Relaxed structures: CdRuP2

In CdRuP2, every Cd atom was replaced by Mg or Hg. Each began in the structure of CdRuP2, and the atoms and the lattice relaxed within its symmetry.

CdRuP2 (R3m), unstable to distortion according to a learned potential, relaxed in r2SCAN (VASP):
{"group": "R3m", "cell": {"a": 3.826, "c": 19.652}, "sites": [["Cd", "3a", 0, 0, 0.5073], ["P", "3a", 0, 0, 0.1087], ["P", "3a", 0, 0, 0.6376], ["Ru", "3a", 0, 0, 0.9963]]}

CdRuP2 (R3m), unstable to distortion according to a learned potential, relaxed in PBE (GPAW):
{"group": "R3m", "cell": {"a": 3.857, "c": 19.7}, "sites": [["Cd", "3a", 0, 0, 0.4928], ["P", "3a", 0, 0, 0.3622], ["P", "3a", 0, 0, 0.8911], ["Ru", "3a", 0, 0, 0.004]]}

MgRuP2 (R3m), unstable to distortion according to a learned potential, relaxed in r2SCAN (VASP):
{"group": "R3m", "cell": {"a": 3.798, "c": 19.672}, "sites": [["Mg", "3a", 0, 0, 0.5051], ["P", "3a", 0, 0, 0.1108], ["P", "3a", 0, 0, 0.6364], ["Ru", "3a", 0, 0, 0.9976]]}

MgRuP2 (R3m), unstable to distortion according to a learned potential, relaxed in PBE (GPAW):
{"group": "R3m", "cell": {"a": 3.823, "c": 19.768}, "sites": [["Mg", "3a", 0, 0, 0.5055], ["P", "3a", 0, 0, 0.1105], ["P", "3a", 0, 0, 0.6368], ["Ru", "3a", 0, 0, 0.9971]]}

HgRuP2 (R3m), unstable to distortion according to a learned potential, relaxed in PBE (GPAW):
{"group": "R3m", "cell": {"a": 3.873, "c": 19.629}, "sites": [["Hg", "3a", 0, 0, 0.5084], ["P", "3a", 0, 0, 0.1079], ["P", "3a", 0, 0, 0.6382], ["Ru", "3a", 0, 0, 0.9955]]}

MgRuP2 (R3m), held on the lattice of CdRuP2, relaxed in r2SCAN (VASP):
{"group": "R3m", "cell": {"a": 3.826, "c": 19.654}, "sites": [["Mg", "3a", 0, 0, 0.5046], ["P", "3a", 0, 0, 0.1109], ["P", "3a", 0, 0, 0.6368], ["Ru", "3a", 0, 0, 0.9977]]}

MgRuP2 (R3m), held on the lattice of CdRuP2, relaxed in PBE (GPAW):
{"group": "R3m", "cell": {"a": 3.857, "c": 19.698}, "sites": [["Mg", "3a", 0, 0, 0.495], ["P", "3a", 0, 0, 0.3626], ["P", "3a", 0, 0, 0.8894], ["Ru", "3a", 0, 0, 0.003]]}
